Crystal record: MgAuN (F-43m)

This crystal was modelled from MgCuN (F-43m; itself made from LiMgBi by substitution) by replacing Cu by Au.

How was it computed?
We optimised the atoms and lattice with plane-wave PBE in ABINIT, keeping the symmetry. For comparison we relaxed it with the machine-learned potential PET-OMat-S and PBEsol (Quantum ESPRESSO).

Computing times, on virtual CPUs of a shared server
Method | k-points | One run
PBE (ABINIT) | 12×12×12 | 3.5 min on 2 CPUs
PBEsol (Quantum ESPRESSO) | 12×12×12 | not given
LAK (VASP) | 12×12×12 | not given
HSEsol (VASP) | 6×6×6 | not given
PET-OMat-S | n/a | under 1 s on 1 CPU
One run is the wall time to compute the 3-atom cell from scratch, at fixed geometry with those k-points, plus any analysis of its bands, orbitals and charges, which differs between methods.

A machine-learned potential finds that this structure, once disturbed, distorts and gains at least 383 meV per atom. The density of states is a broadened average over interpolated bands, and can be 20% or more from the value at the Fermi level itself. The Fermi velocity is from interpolated bands, which at times puts it 10 to 20% too low.

Where are the atoms?
The crystal is cubic (F-43m). Its primitive cell in POSCAR format:
MgAuN
1.0
0 2.7928 2.7928
2.7928 0 2.7928
2.7928 2.7928 0
N Mg Au
1 1 1
Direct
0.25 0.25 0.25
0.5 0.5 0.5
0 0 0

What does the calculation predict?
Formation energy (eV/atom): PBE gives 0.367, PET-OMat-S gives 0.327, PBEsol gives 0.300
Volume per atom (Å³): PBE gives 14.52, PET-OMat-S gives 14.50, PBEsol gives 13.89
Density of states at E_F (states/eV per atom): PBE gives 0.29, PBEsol gives 0.28
Mean Fermi velocity (10⁵ m/s): PBE gives 3.1, PBEsol gives 3.1

It has no band gap in PBE, and the states at the Fermi level are mainly N p and Au d. Local-orbital optB88-vdW in the program CP2K has no result, as it failed a test of convergence.

What is known of its stability?
At 0 K, PET-OMat-S finds it unstable, with imaginary vibration at the zone centre (down to 241i cm⁻¹). In PBE it is unstable against its elements.